Relaxed structures: HfZrSe2Te2

A uniaxial stress strained HfZrSe2Te2 along [010]. Positive strain is tensile. Indices refer to the conventional cell of the ordered crystal (Pm). On the hexagonal axes of the simpler crystal in which Zr and Hf aren't told apart, [010] is of the type <11-20>. The atoms and the rest of the lattice relaxed, so that the only stress is the imposed one.

HfZrSe2Te2 (Pm), -2% uniaxial strain along [010], relaxed in PBE+D3(BJ) (VASP):
{"group": "Pm", "cell": {"a": 6.387, "b": 3.723, "c": 6.6, "beta": 90.46}, "sites": [["Hf", "1b", 0.0187, 0.5, 0.5007], ["Se", "1a", 0.258, 0, 0.3365], ["Se", "1b", 0.2603, 0.5, 0.8291], ["Te", "1a", 0.7221, 0, 0.6655], ["Te", "1b", 0.7211, 0.5, 0.168], ["Zr", "1a", 0.0198, 0, 0.0002]]}

HfZrSe2Te2 (Pm), -1% uniaxial strain along [010], relaxed in PBE+D3(BJ) (VASP):
{"group": "Pm", "cell": {"a": 6.374, "b": 3.761, "c": 6.589, "beta": 90.23}, "sites": [["Hf", "1b", 0.0188, 0.5, 0.5006], ["Se", "1a", 0.2572, 0, 0.3366], ["Se", "1b", 0.2595, 0.5, 0.8293], ["Te", "1a", 0.7227, 0, 0.6655], ["Te", "1b", 0.7219, 0.5, 0.168], ["Zr", "1a", 0.0199, 0, 0.0001]]}

HfZrSe2Te2 (Pm), +1% uniaxial strain along [010], relaxed in PBE+D3(BJ) (VASP):
{"group": "Pm", "cell": {"a": 6.351, "b": 3.837, "c": 6.565, "beta": 90.21}, "sites": [["Hf", "1b", 0.0189, 0.5, 0.4997], ["Se", "1a", 0.2556, 0, 0.6629], ["Se", "1b", 0.258, 0.5, 0.1703], ["Te", "1a", 0.724, 0, 0.3346], ["Te", "1b", 0.7234, 0.5, 0.8322], ["Zr", "1a", 0.0201, 0, 0.0003]]}

HfZrSe2Te2 (Pm), +2% uniaxial strain along [010], relaxed in PBE+D3(BJ) (VASP):
{"group": "Pm", "cell": {"a": 6.339, "b": 3.875, "c": 6.552, "beta": 90.47}, "sites": [["Hf", "1b", 0.0191, 0.5, 0.4999], ["Se", "1a", 0.2549, 0, 0.6628], ["Se", "1b", 0.2573, 0.5, 0.1702], ["Te", "1a", 0.7245, 0, 0.3345], ["Te", "1b", 0.724, 0.5, 0.8321], ["Zr", "1a", 0.0202, 0, 0.0005]]}

HfZrSe2Te2 (Pm), +2% uniaxial strain along [010], other dimensions held, relaxed in PBE+D3(BJ) (VASP):
{"group": "Pm", "cell": {"a": 6.362, "b": 3.875, "c": 6.578, "beta": 90.01}, "sites": [["Hf", "1b", 0.019, 0.5, 0.5003], ["Se", "1a", 0.2536, 0, 0.3387], ["Se", "1b", 0.2561, 0.5, 0.8313], ["Te", "1a", 0.7258, 0, 0.6638], ["Te", "1b", 0.7253, 0.5, 0.1662], ["Zr", "1a", 0.0203, 0, 0.9997]]}
